Trigonal NaLiTa2Se6 from first principles

NaLiTa2Se6 was derived from KLiTa2O6 (R32; itself made from LiNbO3 by substitution) by replacing K by Na, then replacing O by Se.

Quantum ESPRESSO relaxed the cell in PBEsol, with GBRV 1.5 ultrasoft PBEsol pseudopotentials, cutoffs of 50 Ry for the orbitals and 400 Ry for the density, and Gaussian smearing of 0.02 eV. That geometry also served for the hybrid PBEsol0 (VASP). A copy was also relaxed with the machine-learned potential SevenNet-l3i5+D3(BJ).

Computing times, on virtual CPUs of a shared server
Method | k-points | One run
PBEsol (Quantum ESPRESSO) | 5×5×5 | 3 min on 4 CPUs
r2SCAN (VASP) | 5×5×5 | not given
PBEsol0 (VASP) | 3×3×3 | not given
SevenNet-l3i5+D3(BJ) | n/a | under 1 s on 1 CPU
One run is the wall time to compute the 10-atom cell from scratch, at fixed geometry with those k-points, plus any analysis of its bands, orbitals and charges, which differs between methods.

A machine-learned potential finds that this structure, once disturbed, distorts and gains at least 49 meV per atom. A review of the runs doubts the band gap from PBEsol0 (VASP), as a single step from semilocal orbitals may not be sound here.

Property | PBEsol | PBEsol0 | SevenNet-l3i5+D3(BJ)
Band gap (eV) | 0.00 | 0.57 | n/a
Formation energy (eV/atom) | −0.697 | n/a | −0.712
Volume per atom (Å³) | 22.73 | n/a | 22.96

It has no band gap in PBEsol. Local-orbital BLYP in the program SIESTA disagrees on the volume per atom, giving 24.76 Å³.

At 0 K, SevenNet-l3i5+D3(BJ) finds it unstable, with imaginary vibration at the zone centre (down to 100i cm⁻¹).

data_NaLiTa2Se6
_symmetry_space_group_name_H-M 'R32'
_symmetry_Int_Tables_number 155
_cell_length_a 6.844
_cell_length_b 6.844
_cell_length_c 16.812
_cell_angle_alpha 90
_cell_angle_beta 90
_cell_angle_gamma 120
loop_
_atom_site_label
_atom_site_fract_x
_atom_site_fract_y
_atom_site_fract_z
Li1 0 0 0
Se1 0 0.406 0.5
Se2 0 0.627 0
Na1 0 0 0.5
Ta1 0 0 0.2506

Na has 3 Se at 2.78 Å; Li has 3 Se at 2.55 Å; Ta has 6 Se at 2.51 to 2.57 Å.